Relaxed structures: RhNi3

Superlattices of RhNi3 and RhCu3 were built with (100) interfaces. Each has n planes of Ni and then n of Cu, and n was varied. Each stands free: its atoms and lattice relaxed, so the two kinds of layer share one in-plane lattice. The two pure crystals are given unstrained, in the same structure.

RhCu3 (I4/mmm), relaxed in PBEsol (VASP):
{"group": "I4/mmm", "cell": {"a": 3.669, "c": 7.144}, "sites": [["Cu", "2a", 0, 0, 0], ["Cu", "4d", 0, 0.5, 0.25], ["Rh", "2b", 0, 0, 0.5]]}
